Relaxed structures: CoCu8

Films of CoCu8 were cut with (100), (110) or (101) faces. Each has the bulk's composition, and bare surfaces. Indices refer to the conventional cell of the ordered crystal (I4/mmm). On the cubic axes of the simpler crystal in which Co and Cu aren't told apart, (100) is of the type {110}, (110) is of the type {100} and (101) is of the type {311}. The in-plane lattice was held at the bulk's, and all atoms relaxed.

The (100) surface of CoCu8 (I4/mmm), 11.3 Å film, spin-polarized, relaxed in r2SCAN:
27
Lattice="7.5891 0 0 0 3.5874 0 0 0 23.0522" pbc="T T F"
Cu 0 0 6.57
Cu 2.532 0 6.564
Cu 5.057 0 6.564
Cu 1.263 1.794 7.701
Co 3.795 1.794 7.712
Cu 6.326 1.794 7.701
Cu 0 0 9.024
Cu 2.526 0 9.019
Cu 5.064 0 9.019
Cu 1.266 1.794 10.264
Cu 3.795 1.794 10.261
Cu 6.323 1.794 10.264
Co 0 0 11.526
Cu 2.533 0 11.526
Cu 5.056 0 11.526
Cu 1.266 1.794 12.788
Cu 3.795 1.794 12.792
Cu 6.323 1.794 12.788
Cu 0 0 14.028
Cu 2.526 0 14.034
Cu 5.064 0 14.034
Co 3.795 1.794 15.34
Cu 1.263 1.794 15.351
Cu 6.326 1.794 15.351
Cu 0 0 16.482
Cu 2.532 0 16.488
Cu 5.057 0 16.488

The (100) surface of CoCu8 (I4/mmm), 11.3 Å film, spin-polarized, relaxed in PBEsol:
27
Lattice="7.5246 0 0 0 3.5614 0 0 0 23.0522" pbc="T T F"
Cu 0 0 6.605
Cu 2.532 0 6.583
Cu 4.993 0 6.583
Cu 1.268 1.781 7.721
Co 3.762 1.781 7.73
Cu 6.257 1.781 7.721
Cu 0 0 9.046
Cu 2.514 0 9.02
Cu 5.011 0 9.02
Cu 1.246 1.781 10.279
Cu 3.762 1.781 10.26
Cu 6.279 1.781 10.279
Co 0 0 11.526
Cu 2.497 0 11.526
Cu 5.027 0 11.526
Cu 1.246 1.781 12.774
Cu 3.762 1.781 12.792
Cu 6.279 1.781 12.774
Cu 0 0 14.006
Cu 2.514 0 14.032
Cu 5.011 0 14.032
Cu 1.268 1.781 15.331
Co 3.762 1.781 15.322
Cu 6.257 1.781 15.331
Cu 0 0 16.447
Cu 2.532 0 16.469
Cu 4.993 0 16.469

The (110) surface of CoCu8 (I4/mmm), 10.6 Å film, spin-polarized, relaxed in r2SCAN:
18
Lattice="5.6581 0.0021 0 -1.1385 3.4019 0 0 0 21.8541" pbc="T T F"
Cu 0 0 6.501
Cu 3.398 1.137 6.503
Cu 1.122 2.267 6.503
Cu 1.699 0.569 8.238
Co -0.569 1.701 8.232
Cu 2.82 2.835 8.238
Cu 0 0 10.028
Cu 3.394 1.136 10.032
Cu 1.125 2.268 10.032
Cu 1.695 0.567 11.823
Cu -0.569 1.701 11.826
Cu 2.825 2.837 11.823
Co 0 0 13.622
Cu 3.389 1.134 13.616
Cu 1.13 2.27 13.616
Cu 1.691 0.566 15.351
Cu -0.569 1.701 15.353
Cu 2.829 2.838 15.351

The (110) surface of CoCu8 (I4/mmm), 10.6 Å film, spin-polarized, relaxed in PBEsol:
18
Lattice="5.6108 0 0 -1.1303 3.3773 0 0 0 21.8541" pbc="T T F"
Cu 0 0 6.545
Cu 3.372 1.128 6.544
Cu 1.109 2.249 6.544
Co -0.565 1.689 8.236
Cu 1.674 0.56 8.265
Cu 2.807 2.817 8.265
Cu 0 0 10.025
Cu 3.374 1.129 10.033
Cu 1.106 2.248 10.033
Cu 1.671 0.559 11.821
Cu -0.565 1.689 11.83
Cu 2.809 2.818 11.821
Co 0 0 13.618
Cu 3.372 1.128 13.589
Cu 1.109 2.249 13.589
Cu 1.674 0.56 15.31
Cu -0.565 1.689 15.309
Cu 2.807 2.817 15.31

The (101) surface of CoCu8 (I4/mmm), 9.7 Å film, spin-polarized, relaxed in r2SCAN:
27
Lattice="5.6581 0.0006 0 -0.5693 5.6294 0 0 0 21.5908" pbc="T T F"
Cu 0.571 1.202 6.591
Cu 2.283 3.051 6.584
Cu 3.95 4.941 6.591
Cu 2.836 0.843 7.518
Cu 4.536 2.723 7.518
Co 0.587 4.585 7.472
Cu 5.086 0.518 8.647
Cu 1.129 2.393 8.654
Cu 2.822 4.266 8.654
Cu 1.705 0.16 9.708
Cu 3.404 2.038 9.713
Cu 5.102 3.918 9.708
Cu 0.014 1.693 10.795
Co 1.71 3.569 10.795
Cu 3.406 5.445 10.795
Cu 2.284 1.349 11.883
Cu 3.977 3.221 11.883
Cu 0.016 5.1 11.878
Cu 4.562 0.991 12.944
Cu 0.599 2.872 12.937
Cu 2.291 4.745 12.937
Cu 1.153 0.666 14.073
Co 2.834 2.554 14.118
Cu 4.542 4.416 14.073
Cu 3.419 0.307 15
Cu 5.128 2.198 15
Cu 1.137 4.087 15.007

The (101) surface of CoCu8 (I4/mmm), 9.7 Å film, spin-polarized, relaxed in PBEsol:
27
Lattice="5.6108 0 0 -0.5651 5.5822 0 0 0 21.5908" pbc="T T F"
Cu 0.581 1.159 6.614
Cu 2.229 3.057 6.614
Cu 3.951 4.887 6.614
Cu 2.815 0.827 7.527
Cu 4.507 2.698 7.527
Co 0.557 4.568 7.557
Cu 5.041 0.515 8.669
Cu 1.118 2.381 8.669
Cu 2.79 4.23 8.669
Cu 1.692 0.15 9.715
Cu 3.365 2.03 9.721
Cu 5.066 3.883 9.715
Cu 0.022 1.687 10.795
Co 1.695 3.539 10.795
Cu 3.369 5.391 10.795
Cu 2.264 1.345 11.876
Cu 3.935 3.195 11.876
Cu 0.025 5.048 11.87
Cu 4.526 0.981 12.921
Cu 0.601 2.848 12.922
Cu 2.273 4.697 12.922
Co 2.833 2.51 14.034
Cu 1.141 0.669 14.063
Cu 4.495 4.38 14.063
Cu 3.375 0.336 14.977
Cu 5.051 2.191 14.977
Cu 1.162 4.021 14.977
